Relaxed structures: Nb3WMo2

The outermost plane of Mo on both faces of a (001) film of Nb3WMo2 was replaced by Si, Co or Ta. The film has 24 atoms in its cell. They relaxed, at the in-plane lattice that an earlier step gave it.

A (001) film of Nb3WMo2, about 14 Å thick ({110} on the underlying cubic axes), relaxed in PBEsol:
24
Lattice="6.4028 0 0 0 4.5214 0 0 0 24.3218" pbc="T T F"
Nb 3.203 0 6.557
Nb 6.401 0 6.557
Mo 1.601 2.261 6.584
W 4.802 2.261 6.593
Mo 4.802 0 8.75
Mo 1.601 0 8.762
Nb 0.001 2.261 8.771
Nb 3.2 2.261 8.771
Nb 3.209 0 11.035
Nb 6.395 0 11.035
W 1.601 2.261 11.046
Mo 4.802 2.261 11.032
W 1.601 0 13.276
Mo 4.802 0 13.29
Nb 3.209 2.261 13.286
Nb 6.395 2.261 13.286
Nb 0.001 0 15.551
Nb 3.2 0 15.551
Mo 1.601 2.261 15.56
Mo 4.802 2.261 15.572
Mo 1.601 0 17.737
W 4.802 0 17.728
Nb 3.203 2.261 17.765
Nb 6.401 2.261 17.765

A (001) film of Nb3WMo2, about 14 Å thick ({110} on the underlying cubic axes), with Si for the outermost Mo, relaxed in PBEsol:
24
Lattice="6.4028 0 0 0 4.5214 0 0 0 24.21" pbc="T T F"
Nb 3.266 0 6.528
Nb 6.338 0 6.528
Si 1.601 2.261 6.55
W 4.802 2.261 6.536
Mo 1.601 0 8.661
Mo 4.802 0 8.714
Nb 3.224 2.261 8.738
Nb 6.38 2.261 8.738
Nb 3.204 0 10.976
Nb 6.401 0 10.976
W 1.601 2.261 10.988
Mo 4.802 2.261 10.987
W 1.601 0 13.222
Mo 4.802 0 13.223
Nb 3.204 2.261 13.234
Nb 6.401 2.261 13.234
Nb 3.224 0 15.472
Nb 6.38 0 15.472
Mo 1.601 2.261 15.549
Mo 4.802 2.261 15.496
Si 1.601 0 17.66
W 4.802 0 17.674
Nb 3.266 2.261 17.682
Nb 6.338 2.261 17.682

A (001) film of Nb3WMo2, about 14 Å thick ({110} on the underlying cubic axes), with Co for the outermost Mo, relaxed in PBEsol:
24
Lattice="6.4028 0 0 0 4.5214 0 0 0 24.21" pbc="T T F"
Nb 3.218 0 6.558
Nb 6.387 0 6.558
W 4.802 2.261 6.563
Co 1.601 2.261 6.755
Mo 1.601 0 8.707
Mo 4.802 0 8.693
Nb 3.204 2.261 8.698
Nb 6.401 2.261 8.698
Nb 3.204 0 10.971
Nb 6.4 0 10.971
W 1.601 2.261 10.986
Mo 4.802 2.261 10.973
W 1.601 0 13.224
Mo 4.802 0 13.237
Nb 3.204 2.261 13.239
Nb 6.4 2.261 13.239
Nb 3.204 0 15.512
Nb 6.401 0 15.512
Mo 1.601 2.261 15.503
Mo 4.802 2.261 15.517
Co 1.601 0 17.455
W 4.802 0 17.647
Nb 3.218 2.261 17.652
Nb 6.387 2.261 17.652

A (001) film of Nb3WMo2, about 14 Å thick ({110} on the underlying cubic axes), with Ta for the outermost Mo, relaxed in PBEsol:
24
Lattice="6.4028 0 0 0 4.5214 0 0 0 24.21" pbc="T T F"
Ta 1.601 2.261 6.417
Nb 3.241 0 6.483
Nb 6.363 0 6.483
W 4.802 2.261 6.536
Mo 1.601 0 8.688
Mo 4.802 0 8.694
Nb 3.202 2.261 8.728
Nb 6.402 2.261 8.728
Nb 3.208 0 10.979
Nb 6.396 0 10.979
W 1.601 2.261 10.983
Mo 4.802 2.261 10.974
W 1.601 0 13.227
Mo 4.802 0 13.236
Nb 3.208 2.261 13.231
Nb 6.396 2.261 13.231
Nb 3.202 0 15.482
Nb 6.402 0 15.482
Mo 1.601 2.261 15.522
Mo 4.802 2.261 15.516
W 4.802 0 17.674
Nb 3.241 2.261 17.727
Nb 6.363 2.261 17.727
Ta 1.601 0 17.793
